Relaxed structures from a DFT study of As on In's site in In2O3 (Ia-3)

They can include metastable forms and reference structures, such as a clean host or a free molecule. Learned potentials proposed many of the starting structures, and made any amorphous part.

A periodic cell (AsIn31O48, charge +2), relaxed in r2SCAN:
80
Lattice="0 0 -10.1568 0 10.1568 0 10.1568 0 0" pbc="T T T"
In 7.629 2.176 -10.139
In 2.538 2.892 -10.108
O 8.912 8.94 -9.418
O 3.69 1.36 -9.205
O 6.53 3.74 -9.188
O 1.416 6.489 -9.192
O 9.417 1.243 -8.941
O 1.216 9.418 -8.916
O 0.952 3.692 -8.798
O 8.805 6.131 -8.761
O 6.046 6.538 -8.838
O 4.024 8.758 -8.809
O 6.488 0.967 -8.743
O 3.736 4.125 -8.718
In 5.101 2.564 -7.952
In 0.02 7.63 -7.983
In 2.89 0.05 -7.62
In 2.205 5.102 -7.596
In 7.278 5.108 -7.622
In 7.979 10.135 -7.633
In 0.049 2.539 -7.268
In 5.047 7.619 -7.282
O 1.359 0.953 -6.468
O 8.835 4.109 -6.54
O 3.731 6.062 -6.491
O 9.189 8.74 -6.491
O 6.415 9.185 -6.533
O 4.124 1.44 -6.422
O 6.062 3.668 -6.427
O 0.97 6.531 -6.419
O 8.757 1.35 -6.134
O 6.486 6.424 -6.065
O 1.439 3.737 -6.034
O 3.618 8.836 -6.049
In 5.077 -0.001 -5.081
In 10.155 0 -5.081
In 2.562 2.206 -5.057
In 7.618 2.876 -5.111
In 5.076 5.077 -5.082
In 10.155 5.078 -5.081
In 2.536 7.279 -5.051
In 7.591 7.949 -5.104
O 6.537 1.32 -4.112
O 3.667 3.732 -4.097
O 8.714 6.419 -4.128
O 1.397 8.805 -4.028
O 0.965 1.417 -3.67
O 9.184 3.626 -3.743
O 6.423 4.094 -3.672
O 4.093 6.487 -3.735
O 6.03 8.715 -3.74
O 8.795 9.203 -3.694
O 3.739 0.971 -3.628
O 1.319 6.047 -3.622
In 5.107 2.537 -2.88
In 10.105 7.618 -2.894
In 7.949 5.055 -2.567
In 2.174 0.019 -2.529
In 2.876 5.048 -2.54
In 7.264 10.105 -2.541
In 10.133 2.526 -2.178
In 5.054 7.592 -2.209
O 6.13 1.398 -1.353
O 1.349 4.025 -1.402
O 6.419 6.031 -1.443
O 9.202 6.466 -1.363
O 3.667 9.19 -1.419
O 4.108 3.618 -1.323
O 8.937 0.742 -1.247
O 0.741 8.911 -1.221
O 8.739 3.669 -0.969
O 3.625 6.416 -0.974
O 6.465 8.796 -0.955
O 1.243 1.218 -0.741
In 7.617 7.266 -0.053
In 5.078 -0.001 -0.003
As 10.155 -0.001 -0.005
In -0.001 5.079 -0.003
In 5.077 5.078 -0.002
In 2.525 7.981 -0.024

A periodic cell (AsIn31O48), relaxed in r2SCAN:
80
Lattice="0 0 -10.1568 0 10.1568 0 10.1568 0 0" pbc="T T T"
In 5.083 0.005 -10.151
In 0.007 5.084 -10.151
In 2.543 7.973 -10.152
In 7.624 2.195 -10.138
In 2.545 2.886 -10.141
In 5.083 5.087 -10.15
O 8.787 8.863 -9.252
O 3.67 1.348 -9.186
O 6.513 3.75 -9.179
O 1.432 6.439 -9.182
O 9.232 1.402 -8.836
O 0.97 3.671 -8.808
O 6.052 6.519 -8.816
O 4.096 8.743 -8.808
O 1.321 9.23 -8.754
O 6.439 0.974 -8.725
O 3.742 4.117 -8.72
O 8.82 6.081 -8.732
In 5.09 2.55 -7.951
In 0.017 7.624 -7.962
In 2.884 0.015 -7.61
In 7.975 0.004 -7.613
In 2.205 5.09 -7.606
In 7.285 5.093 -7.613
In 0.016 2.546 -7.272
In 5.077 7.625 -7.273
O 1.349 0.971 -6.487
O 8.826 4.12 -6.504
O 3.746 6.056 -6.498
O 6.424 9.191 -6.504
O 4.117 1.436 -6.415
O 6.056 3.66 -6.411
O 0.977 6.514 -6.408
O 9.191 8.738 -6.439
O 8.742 1.349 -6.06
O 1.436 3.742 -6.039
O 6.508 6.423 -6.044
O 3.653 8.827 -6.036
In 0.007 0.007 -5.074
In 5.086 0.008 -5.073
In 2.55 2.205 -5.067
In 7.624 2.886 -5.078
In 0.007 5.084 -5.07
In 5.083 5.083 -5.073
In 2.544 7.285 -5.065
In 7.62 7.962 -5.08
O 6.518 1.342 -4.105
O 3.659 3.746 -4.101
O 8.731 6.425 -4.106
O 1.426 8.821 -4.076
O 0.974 1.433 -3.718
O 9.191 3.654 -3.733
O 4.113 6.509 -3.735
O 6.051 8.732 -3.733
O 8.819 9.198 -3.66
O 3.749 0.978 -3.643
O 6.422 4.113 -3.648
O 1.342 6.052 -3.639
In 5.092 2.545 -2.872
In 10.15 7.622 -2.874
In 2.195 0.02 -2.532
In 2.885 5.079 -2.532
In 7.962 5.077 -2.538
In 7.282 10.15 -2.533
In 0.004 2.544 -2.183
In 5.077 7.62 -2.195
O 8.864 0.905 -1.37
O 1.349 4.097 -1.415
O 6.425 6.052 -1.425
O 3.717 9.19 -1.419
O 6.08 1.426 -1.336
O 4.12 3.653 -1.33
O 9.198 6.496 -1.338
O 0.904 8.787 -1.294
O 8.738 3.719 -0.966
O 3.653 6.424 -0.965
O 6.497 8.819 -0.959
O 1.401 1.322 -0.926
In 7.624 7.284 -0.008
As 10.155 10.156 -0.001

A periodic cell (AsIn31O48, charge +1, atomic moments summing to 0.7 μB), relaxed in r2SCAN:
80
Lattice="0 0 -10.1568 0 10.1568 0 10.1568 0 0" pbc="T T T"
In 7.63 2.179 -10.137
In 2.536 2.886 -10.116
O 8.897 8.93 -9.399
O 3.685 1.357 -9.204
O 6.526 3.742 -9.188
O 1.419 6.479 -9.19
O 9.396 1.259 -8.933
O 1.225 9.396 -8.9
O 0.954 3.687 -8.802
O 8.807 6.123 -8.754
O 6.046 6.534 -8.836
O 4.033 8.752 -8.811
O 6.478 0.969 -8.739
O 3.736 4.122 -8.72
In 5.098 2.56 -7.953
In 0.021 7.63 -7.98
In 2.885 0.043 -7.622
In 2.204 5.098 -7.599
In 7.279 5.105 -7.622
In 7.976 10.134 -7.633
In 0.042 2.538 -7.273
In 5.05 7.619 -7.283
O 1.355 0.956 -6.473
O 8.832 4.109 -6.536
O 3.733 6.06 -6.492
O 9.186 8.736 -6.482
O 6.414 9.185 -6.529
O 4.121 1.439 -6.422
O 6.06 3.666 -6.425
O 0.97 6.527 -6.417
O 8.751 1.347 -6.126
O 6.489 6.422 -6.063
O 3.621 8.833 -6.051
O 1.438 3.737 -6.036
In 5.077 0 -5.081
In 2.559 2.206 -5.06
In 7.619 2.876 -5.107
In 5.077 5.078 -5.082
In 10.155 5.079 -5.081
In 2.536 7.281 -5.054
In 7.595 7.95 -5.101
In 10.156 10.156 -5.081
O 6.533 1.323 -4.112
O 3.665 3.734 -4.098
O 8.716 6.419 -4.125
O 1.404 8.809 -4.035
O 0.968 1.419 -3.68
O 9.184 3.63 -3.744
O 6.421 4.096 -3.669
O 4.095 6.489 -3.737
O 6.033 8.717 -3.74
O 8.799 9.201 -3.689
O 3.741 0.971 -3.632
O 1.322 6.048 -3.625
In 5.104 2.537 -2.879
In 10.112 7.619 -2.889
In 7.949 5.058 -2.563
In 2.178 0.022 -2.529
In 2.875 5.052 -2.54
In 7.269 10.113 -2.54
In 10.134 2.526 -2.182
In 5.057 7.596 -2.209
O 6.122 1.404 -1.351
O 1.347 4.033 -1.407
O 6.418 6.034 -1.441
O 9.2 6.47 -1.359
O 3.676 9.187 -1.422
O 8.929 0.76 -1.261
O 4.107 3.622 -1.326
O 0.759 8.897 -1.229
O 8.736 3.677 -0.972
O 3.628 6.414 -0.974
O 6.469 8.8 -0.958
O 1.258 1.226 -0.762
In 5.077 0 -0.003
As 10.156 0 -0.002
In 5.077 5.078 -0.003
In 10.155 5.079 -0.003
In 7.618 7.27 -0.046
In 2.525 7.977 -0.025

A periodic cell (AsIn31O48, charge +2), relaxed in r2SCAN:
80
Lattice="0 0 -10.1568 0 10.1568 0 10.1568 0 0" pbc="T T T"
In 2.488 2.899 -10.151
In 7.631 7.286 -10.153
In 2.562 7.979 -10.147
O 6.491 3.738 -9.182
O 1.424 6.489 -9.165
O 8.832 8.825 -9.178
O 3.409 1.204 -8.995
O 9.19 1.423 -8.824
O 0.953 3.7 -8.823
O 6.007 6.534 -8.837
O 6.398 0.983 -8.736
O 3.729 4.049 -8.731
O 8.797 6.059 -8.728
O 4.068 8.932 -8.67
O 1.556 9.308 -8.569
In 5.085 2.538 -7.955
In 10.152 7.596 -7.926
As 2.911 -0.001 -7.621
In 7.97 -0.001 -7.62
In 2.198 5.078 -7.62
In 7.261 5.078 -7.62
In 10.152 2.56 -7.313
In 5.085 7.617 -7.284
O 1.557 0.845 -6.67
O 4.067 1.223 -6.57
O 8.796 4.096 -6.512
O 3.729 6.106 -6.508
O 6.398 9.173 -6.504
O 6.007 3.621 -6.402
O 0.954 6.455 -6.416
O 9.19 8.733 -6.417
O 3.409 8.953 -6.247
O 8.832 1.33 -6.063
O 1.425 3.666 -6.074
O 6.492 6.417 -6.057
In 2.562 2.176 -5.093
In 7.631 2.868 -5.086
In 10.144 5.048 -5.073
In 5.082 5.094 -5.065
In 2.489 7.257 -5.089
In 7.624 7.938 -5.064
In 0.021 10.114 -5.077
In 5.092 10.133 -5.084
O 6.506 1.33 -4.137
O 3.656 3.729 -4.131
O 8.735 6.408 -4.106
O 1.443 8.803 -4.087
O 0.989 1.404 -3.796
O 4.083 6.533 -3.751
O 3.752 0.948 -3.707
O 9.182 3.636 -3.747
O 6.419 4.106 -3.66
O 1.326 6.032 -3.657
O 6.027 8.724 -3.744
O 8.819 9.174 -3.648
In 5.087 2.546 -2.896
In 0.002 7.609 -2.86
In 2.213 -0.001 -2.541
In 7.28 0 -2.541
In 2.869 5.078 -2.541
In 7.957 5.077 -2.542
In 0.001 2.546 -2.224
In 5.086 7.609 -2.186
O 8.819 0.981 -1.435
O 1.326 4.123 -1.427
O 6.42 6.05 -1.423
O 3.751 9.207 -1.375
O 6.028 1.431 -1.338
O 4.082 3.623 -1.333
O 9.182 6.52 -1.336
O 0.988 8.751 -1.287
O 1.442 1.352 -0.995
O 8.735 3.747 -0.977
O 3.657 6.426 -0.952
O 6.507 8.825 -0.946
In 0.02 0.04 -0.007
In 5.092 0.023 0.001
In 7.623 2.218 -0.019
In 5.082 5.061 -0.018
In 10.144 5.107 -0.011

A periodic cell (AsIn31O48), relaxed in r2SCAN:
80
Lattice="0 0 -10.1568 0 10.1568 0 10.1568 0 0" pbc="T T T"
In 7.619 7.278 -10.155
In 5.073 10.154 -10.154
O 3.634 1.34 -9.206
O 6.5 3.737 -9.189
O 1.42 6.438 -9.182
O 8.753 8.818 -9.185
O 9.186 1.428 -8.821
O 0.965 3.662 -8.823
O 6.046 6.508 -8.819
O 4.11 8.717 -8.83
O 6.416 0.97 -8.733
O 3.735 4.11 -8.733
O 8.814 6.049 -8.732
O 1.383 9.227 -8.69
In 5.066 2.534 -7.959
In 0.001 7.615 -7.952
In 2.198 5.076 -7.62
In 7.271 5.076 -7.621
As 2.841 10.151 -7.618
In 7.957 10.155 -7.619
In 0.004 2.537 -7.286
In 5.066 7.62 -7.282
O 1.383 0.919 -6.541
O 8.814 4.104 -6.51
O 3.733 6.051 -6.505
O 6.409 9.185 -6.506
O 4.115 1.445 -6.404
O 6.045 3.65 -6.422
O 0.964 6.489 -6.417
O 9.182 8.725 -6.417
O 8.755 1.337 -6.053
O 1.419 3.715 -6.056
O 6.5 6.418 -6.051
O 3.611 8.828 -6.053
In 5.071 0.005 -5.088
In 2.55 2.192 -5.083
In 7.617 2.877 -5.087
In 5.078 5.077 -5.081
In 10.152 5.07 -5.079
In 2.532 7.273 -5.076
In 7.608 7.955 -5.076
In 0.002 10.144 -5.079
O 6.51 1.338 -4.115
O 3.651 3.74 -4.113
O 8.728 6.416 -4.111
O 1.417 8.812 -4.097
O 0.972 1.423 -3.76
O 3.74 0.969 -3.652
O 9.185 3.648 -3.743
O 6.419 4.108 -3.656
O 1.335 6.043 -3.654
O 4.109 6.505 -3.742
O 6.039 8.734 -3.744
O 8.813 9.183 -3.652
In 5.08 2.541 -2.883
In 10.156 7.617 -2.874
In 2.201 0 -2.54
In 7.273 0 -2.542
In 2.884 5.078 -2.544
In 7.956 5.078 -2.542
In 0 2.538 -2.208
In 5.079 7.616 -2.2
O 8.816 0.971 -1.43
O 1.338 4.112 -1.429
O 6.419 6.048 -1.429
O 3.739 9.184 -1.43
O 6.043 1.422 -1.342
O 4.11 3.657 -1.345
O 9.188 6.506 -1.34
O 0.971 8.731 -1.321
O 1.419 1.343 -0.983
O 8.73 3.74 -0.974
O 3.652 6.417 -0.971
O 6.51 8.817 -0.968
In 0.005 0.011 0
In 7.612 2.2 -0.007
In 2.538 2.883 -0.009
In 5.079 5.079 -0.001
In 10.155 5.083 -0.004
In 2.548 7.962 0

A periodic cell (AsIn31O48, charge +1, atomic moments summing to 0.8 μB), relaxed in r2SCAN:
80
Lattice="0 0 -10.1568 0 10.1568 0 10.1568 0 0" pbc="T T T"
In 2.499 2.892 -10.152
In 7.63 7.287 -10.153
In 2.561 7.975 -10.148
O 6.496 3.74 -9.184
O 1.425 6.478 -9.168
O 8.815 8.825 -9.179
O 3.433 1.217 -9.018
O 9.187 1.424 -8.823
O 0.956 3.691 -8.823
O 6.016 6.53 -8.835
O 6.396 0.983 -8.735
O 3.733 4.06 -8.732
O 8.802 6.059 -8.728
O 4.065 8.905 -8.69
O 1.524 9.298 -8.59
In 5.082 2.54 -7.953
In 0.001 7.604 -7.932
As 2.898 -0.001 -7.62
In 7.963 0 -7.619
In 2.201 5.078 -7.62
In 7.266 5.077 -7.621
In 0.001 2.551 -7.308
In 5.081 7.617 -7.286
O 1.524 0.857 -6.653
O 4.063 1.253 -6.549
O 8.802 4.097 -6.512
O 3.733 6.096 -6.506
O 6.396 9.173 -6.504
O 6.016 3.626 -6.404
O 0.957 6.463 -6.417
O 9.187 8.73 -6.417
O 3.433 8.938 -6.223
O 8.816 1.331 -6.059
O 1.425 3.678 -6.071
O 6.496 6.416 -6.057
In 2.561 2.18 -5.091
In 7.629 2.868 -5.087
In 5.082 5.091 -5.067
In 10.148 5.052 -5.075
In 2.499 7.264 -5.088
In 7.622 7.942 -5.068
In 0.019 10.12 -5.08
In 5.085 10.133 -5.083
O 6.506 1.329 -4.133
O 3.657 3.731 -4.127
O 8.735 6.409 -4.107
O 1.436 8.805 -4.088
O 0.986 1.411 -3.791
O 3.749 0.951 -3.698
O 9.183 3.64 -3.747
O 6.422 4.105 -3.659
O 1.329 6.035 -3.656
O 4.089 6.527 -3.749
O 6.032 8.722 -3.744
O 8.819 9.175 -3.649
In 5.085 2.544 -2.894
In 0.003 7.61 -2.862
In 7.28 -0.001 -2.541
In 2.873 5.078 -2.541
In 7.958 5.078 -2.541
In 2.21 10.156 -2.542
In 0.002 2.544 -2.221
In 5.085 7.611 -2.188
O 8.819 0.979 -1.434
O 1.329 4.121 -1.426
O 6.421 6.05 -1.424
O 3.749 9.202 -1.387
O 6.032 1.432 -1.338
O 4.089 3.627 -1.334
O 9.184 6.517 -1.337
O 0.986 8.744 -1.292
O 1.437 1.349 -0.995
O 8.735 3.747 -0.977
O 3.657 6.424 -0.955
O 6.506 8.825 -0.949
In 0.019 0.035 -0.003
In 5.084 0.022 0
In 7.623 2.214 -0.015
In 5.082 5.064 -0.015
In 10.147 5.103 -0.008

A periodic cell (AsIn63O96, charge +2), relaxed in r2SCAN:
160
Lattice="-10.1568 -10.1568 0 -10.1568 0 -10.1568 0 -10.1568 -10.1568" pbc="T T T"
O -11.393 -11.375 -19.573
O -14.248 -13.787 -18.988
O -16.578 -16.197 -18.877
In -13.034 -15.216 -17.778
In -12.329 -10.182 -17.789
In -15.244 -12.698 -17.433
In -10.111 -7.625 -17.426
O -16.577 -14.255 -16.651
O -11.126 -11.58 -16.654
O -13.884 -11.128 -16.68
O -8.801 -9.204 -16.657
O -16.197 -18.877 -16.579
O -14.254 -16.65 -16.577
O -11.565 -8.812 -16.291
O -18.876 -16.578 -16.198
O -13.816 -13.891 -16.21
In -12.697 -17.433 -15.245
In -15.238 -15.239 -15.239
In -17.778 -13.034 -15.216
In -12.706 -12.363 -15.243
In -10.151 -10.16 -15.242
In -7.604 -7.958 -15.219
O -16.65 -16.578 -14.255
O -11.582 -13.896 -14.274
O -8.742 -11.503 -14.268
O -13.8 -8.821 -14.283
O -13.787 -18.987 -14.248
O -11.128 -16.68 -13.884
O -16.21 -13.817 -13.892
O -14.274 -11.582 -13.897
O -11.505 -11.129 -13.851
O -9.188 -8.737 -13.9
O -11.124 -6.515 -13.908
O -13.891 -16.21 -13.816
O -8.821 -14.283 -13.799
O -18.988 -14.248 -13.788
O -6.405 -9.188 -13.799
In -15.216 -17.778 -13.034
In -10.16 -12.702 -13.04
In -17.433 -15.244 -12.698
In -12.362 -15.243 -12.707
In -13.04 -10.16 -12.703
In -7.96 -10.161 -12.694
In -2.888 -10.202 -12.688
In -12.355 -5.095 -12.71
In -15.243 -12.707 -12.363
In -5.095 -12.71 -12.356
In -10.152 -7.62 -12.353
In -10.182 -17.789 -12.329
O -8.811 -16.291 -11.565
O -13.896 -14.274 -11.582
O -16.654 -11.126 -11.58
O -6.413 -11.126 -11.576
O -11.499 -9.193 -11.587
O -8.81 -6.045 -11.571
O -11.13 -13.851 -11.506
O -9.193 -11.586 -11.499
O -14.269 -8.742 -11.503
O -4.022 -8.748 -11.502
O -6.029 -6.514 -11.492
O -11.109 -3.657 -11.512
O -11.376 -19.572 -11.393
O -19.572 -11.393 -11.376
O -11.58 -16.654 -11.127
O -16.68 -13.884 -11.128
O -6.514 -13.908 -11.125
O -13.851 -11.506 -11.13
O -3.657 -11.512 -11.109
O -8.726 -8.814 -11.12
O -11.576 -6.414 -11.126
In -10.16 -15.241 -10.152
In -12.703 -13.04 -10.16
In -7.619 -12.353 -10.153
In -17.789 -12.329 -10.182
In -15.241 -10.151 -10.16
In -10.156 -10.156 -10.157
In -5.072 -10.162 -10.154
In -12.694 -7.961 -10.161
In -7.611 -7.273 -10.154
In -10.153 -5.072 -10.162
In -5.078 -5.078 -10.157
In -12.688 -2.888 -10.202
In -7.625 -17.425 -10.111
In -2.525 -7.984 -10.132
O -8.737 -13.899 -9.188
O -11.587 -11.499 -9.193
O -16.656 -8.801 -9.204
O -6.463 -8.808 -9.184
O -13.798 -6.405 -9.189
O -3.634 -6.429 -9.185
O -8.734 -3.659 -9.187
O -0.74 -8.92 -8.937
O -8.938 -0.74 -8.92
O -9.204 -16.656 -8.802
O -14.284 -13.799 -8.822
O -16.291 -11.565 -8.812
O -6.045 -11.571 -8.811
O -11.12 -8.727 -8.814
O -9.184 -6.462 -8.808
O -11.503 -14.268 -8.742
O -8.814 -11.12 -8.726
O -13.9 -9.187 -8.738
O -3.659 -9.187 -8.734
O -6.417 -6.039 -8.731
O -11.502 -4.022 -8.748
In -10.161 -12.694 -7.961
In -15.218 -7.604 -7.957
In -5.07 -7.607 -7.95
In -10.132 -2.525 -7.984
In -7.958 -15.218 -7.604
In -12.353 -10.153 -7.62
In -7.273 -10.154 -7.611
In -17.425 -10.112 -7.625
In -7.951 -5.07 -7.607
In -2.88 -5.069 -7.616
In -10.153 -7.611 -7.274
In -5.097 -2.535 -7.279
O -13.908 -11.125 -6.515
O -8.808 -9.184 -6.463
O -1.326 -6.065 -6.526
O -11.492 -6.03 -6.514
O -6.422 -4.104 -6.497
O -9.189 -13.799 -6.406
O -11.125 -11.576 -6.414
O -6.04 -8.731 -6.417
O -4.104 -6.497 -6.422
O -9.186 -3.634 -6.43
O -3.663 -3.736 -6.059
O -6.526 -1.326 -6.065
O -6.514 -11.493 -6.03
O -11.571 -8.81 -6.045
O -8.731 -6.417 -6.04
In -12.709 -12.356 -5.095
In -10.162 -10.153 -5.072
In -5.078 -10.157 -5.078
In -7.607 -7.951 -5.07
In -2.535 -7.279 -5.097
In -10.157 -5.078 -5.078
In -5.075 -5.075 -5.075
In 0 -5.078 -5.078
In -7.616 -2.88 -5.069
In -5.078 0 -5.079
O -6.497 -6.422 -4.104
O -1.437 -3.735 -4.116
O -8.748 -11.502 -4.022
O -11.512 -11.109 -3.657
O -9.187 -8.734 -3.659
O -3.736 -6.059 -3.663
O -6.059 -3.663 -3.736
O -4.116 -1.437 -3.735
O -6.43 -9.185 -3.634
In -10.202 -12.688 -2.888
In -5.069 -7.616 -2.881
In -7.984 -10.132 -2.524
In -7.279 -5.097 -2.535
O -3.735 -4.116 -1.437
O -6.065 -6.526 -1.326
O -8.92 -8.938 -0.74
In -5.078 -5.078 0
As 0.001 0.001 0.001

A periodic cell (AsIn63O96), relaxed in r2SCAN:
160
Lattice="-10.1568 -10.1568 0 -10.1568 0 -10.1568 0 -10.1568 -10.1568" pbc="T T T"
O -11.53 -11.457 -19.403
O -14.262 -13.805 -18.975
O -16.578 -16.204 -18.889
In -13.038 -15.231 -17.775
In -12.348 -10.157 -17.777
In -15.239 -12.697 -17.431
In -10.153 -7.618 -17.434
O -16.579 -14.266 -16.658
O -13.892 -11.127 -16.665
O -8.815 -9.19 -16.659
O -16.205 -18.889 -16.577
O -14.266 -16.658 -16.579
O -11.13 -11.582 -16.594
O -18.889 -16.577 -16.205
O -13.814 -13.894 -16.205
O -11.583 -8.816 -16.215
In -12.698 -17.431 -15.239
In -15.237 -15.237 -15.237
In -17.775 -13.038 -15.231
In -12.699 -12.355 -15.237
In -10.157 -10.156 -15.238
In -7.618 -7.962 -15.232
O -13.806 -18.974 -14.262
O -16.659 -16.578 -14.266
O -11.582 -13.895 -14.269
O -8.736 -11.499 -14.269
O -13.809 -8.816 -14.268
O -11.127 -16.665 -13.892
O -16.206 -13.814 -13.894
O -14.269 -11.581 -13.895
O -9.191 -8.732 -13.893
O -11.125 -6.504 -13.895
O -13.894 -16.205 -13.813
O -18.975 -14.261 -13.806
O -8.817 -14.268 -13.809
O -11.501 -11.126 -13.819
O -6.418 -9.187 -13.808
In -15.232 -17.774 -13.038
In -10.159 -12.696 -13.04
In -17.431 -15.239 -12.698
In -12.355 -15.237 -12.699
In -13.041 -10.159 -12.697
In -7.964 -10.157 -12.697
In -2.877 -10.163 -12.692
In -12.351 -5.082 -12.696
In -15.238 -12.699 -12.355
In -5.082 -12.695 -12.352
In -10.157 -7.618 -12.351
In -10.157 -17.776 -12.349
O -8.816 -16.214 -11.583
O -13.895 -14.269 -11.582
O -16.594 -11.13 -11.582
O -6.421 -11.123 -11.582
O -11.5 -9.19 -11.583
O -8.816 -6.046 -11.58
O -11.457 -19.402 -11.532
O -11.127 -13.818 -11.5
O -9.19 -11.582 -11.499
O -19.404 -11.53 -11.458
O -14.27 -8.735 -11.5
O -4.089 -8.73 -11.497
O -6.045 -6.505 -11.497
O -11.122 -3.656 -11.499
O -11.582 -16.594 -11.13
O -16.665 -13.891 -11.127
O -6.504 -13.894 -11.125
O -13.819 -11.5 -11.127
O -3.655 -11.498 -11.123
O -8.733 -8.815 -11.125
O -11.582 -6.421 -11.123
In -7.618 -17.433 -10.153
In -10.156 -15.238 -10.157
In -12.697 -13.04 -10.159
In -7.618 -12.35 -10.158
In -17.778 -12.347 -10.157
In -15.239 -10.156 -10.156
In -10.158 -10.157 -10.158
In -5.078 -10.155 -10.16
In -12.698 -7.964 -10.158
In -7.619 -7.273 -10.156
In -10.159 -5.079 -10.155
In -5.08 -5.077 -10.156
In -12.692 -2.876 -10.164
In -2.536 -7.964 -10.146
O -8.733 -13.893 -9.19
O -11.583 -11.499 -9.19
O -16.66 -8.814 -9.19
O -6.498 -8.813 -9.189
O -13.808 -6.417 -9.188
O -3.653 -6.42 -9.187
O -8.732 -3.73 -9.188
O -9.19 -16.659 -8.815
O -14.269 -13.809 -8.817
O -16.214 -11.582 -8.817
O -6.045 -11.579 -8.816
O -0.945 -8.758 -8.835
O -11.125 -8.733 -8.816
O -9.189 -6.498 -8.814
O -8.836 -0.946 -8.756
O -11.5 -14.268 -8.735
O -8.815 -11.124 -8.733
O -13.894 -9.19 -8.733
O -3.73 -9.187 -8.732
O -6.421 -6.046 -8.733
O -11.497 -4.088 -8.731
In -10.158 -12.697 -7.964
In -15.233 -7.618 -7.962
In -5.079 -7.614 -7.959
In -10.146 -2.537 -7.964
In -7.963 -15.232 -7.618
In -17.433 -10.153 -7.618
In -12.351 -10.157 -7.618
In -7.274 -10.155 -7.619
In -7.96 -5.078 -7.615
In -2.884 -5.076 -7.616
In -10.156 -7.619 -7.274
In -5.081 -2.539 -7.274
O -13.895 -11.125 -6.504
O -8.813 -9.189 -6.498
O -11.497 -6.045 -6.505
O -1.341 -6.047 -6.504
O -6.42 -4.109 -6.502
O -9.188 -13.807 -6.418
O -11.123 -11.582 -6.421
O -6.046 -8.733 -6.421
O -4.109 -6.501 -6.42
O -9.187 -3.652 -6.42
O -6.505 -11.497 -6.046
O -11.579 -8.816 -6.046
O -8.733 -6.421 -6.046
O -3.655 -3.735 -6.047
O -6.504 -1.341 -6.048
In -12.695 -12.351 -5.082
In -10.156 -10.159 -5.079
In -5.078 -10.156 -5.08
In -7.615 -7.959 -5.079
In -2.539 -7.274 -5.081
In -10.157 -5.08 -5.078
In -5.077 -5.077 -5.078
In 0 -5.077 -5.078
In -7.616 -2.883 -5.076
In -5.078 0 -5.078
O -8.731 -11.497 -4.089
O -6.501 -6.419 -4.11
O -1.425 -3.733 -4.106
O -11.499 -11.122 -3.656
O -6.42 -9.186 -3.652
O -9.188 -8.731 -3.731
O -3.735 -6.047 -3.655
O -6.047 -3.655 -3.736
O -4.107 -1.424 -3.734
In -10.163 -12.691 -2.877
In -5.076 -7.615 -2.884
In -7.965 -10.145 -2.537
In -7.274 -5.08 -2.539
O -3.734 -4.106 -1.425
O -6.048 -6.504 -1.341
O -8.758 -8.834 -0.946
In -5.078 -5.077 0
As -0.003 -0.002 -0.003

A periodic cell (AsIn31O48, charge +2), relaxed in HSE06:
80
Lattice="0 0 -10.1568 0 10.1568 0 10.1568 0 0" pbc="T T T"
In 7.628 2.169 -10.146
In 2.536 2.887 -10.107
O 8.916 8.942 -9.423
O 3.698 1.363 -9.202
O 6.526 3.734 -9.188
O 1.411 6.495 -9.189
O 9.418 1.24 -8.944
O 1.214 9.419 -8.919
O 0.956 3.7 -8.796
O 8.8 6.132 -8.767
O 6.049 6.531 -8.838
O 4.024 8.764 -8.803
O 6.494 0.97 -8.747
O 3.732 4.122 -8.724
In 5.101 2.565 -7.951
In 0.012 7.63 -7.99
In 2.887 0.053 -7.622
In 2.207 5.101 -7.594
In 7.279 5.102 -7.623
In 7.987 10.143 -7.632
In 0.052 2.537 -7.271
In 5.053 7.62 -7.283
O 1.363 0.957 -6.459
O 8.834 4.106 -6.534
O 3.733 6.066 -6.491
O 9.185 8.744 -6.498
O 6.422 9.185 -6.53
O 4.121 1.436 -6.425
O 6.065 3.668 -6.425
O 0.97 6.527 -6.425
O 8.763 1.355 -6.134
O 6.488 6.422 -6.069
O 3.624 8.835 -6.053
O 1.435 3.733 -6.037
In 5.077 0 -5.081
In 10.155 0 -5.081
In 2.564 2.208 -5.057
In 7.619 2.876 -5.105
In 5.077 5.078 -5.081
In 10.155 5.078 -5.081
In 2.535 7.28 -5.057
In 7.59 7.948 -5.104
O 6.53 1.321 -4.109
O 3.667 3.734 -4.093
O 8.719 6.422 -4.124
O 1.391 8.801 -4.027
O 0.969 1.412 -3.664
O 9.184 3.629 -3.736
O 6.42 4.089 -3.671
O 4.089 6.488 -3.737
O 6.034 8.72 -3.736
O 8.792 9.199 -3.701
O 3.733 0.971 -3.632
O 1.32 6.05 -3.628
In 5.101 2.535 -2.879
In 10.103 7.619 -2.891
In 7.947 5.054 -2.568
In 2.169 0.013 -2.53
In 2.875 5.054 -2.539
In 7.267 10.105 -2.54
In 10.143 2.527 -2.172
In 5.053 7.591 -2.211
O 6.131 1.392 -1.358
O 1.354 4.025 -1.395
O 6.422 6.035 -1.439
O 9.198 6.457 -1.366
O 3.66 9.186 -1.415
O 4.105 3.625 -1.324
O 8.942 0.737 -1.241
O 0.736 8.918 -1.217
O 8.743 3.661 -0.973
O 3.628 6.423 -0.974
O 6.456 8.793 -0.96
O 1.238 1.214 -0.739
In 7.618 7.268 -0.055
As 0 0.001 0.001
In 5.077 0 -0.003
In 5.077 5.078 -0.003
In 10.155 5.078 -0.003
In 2.525 7.988 -0.015
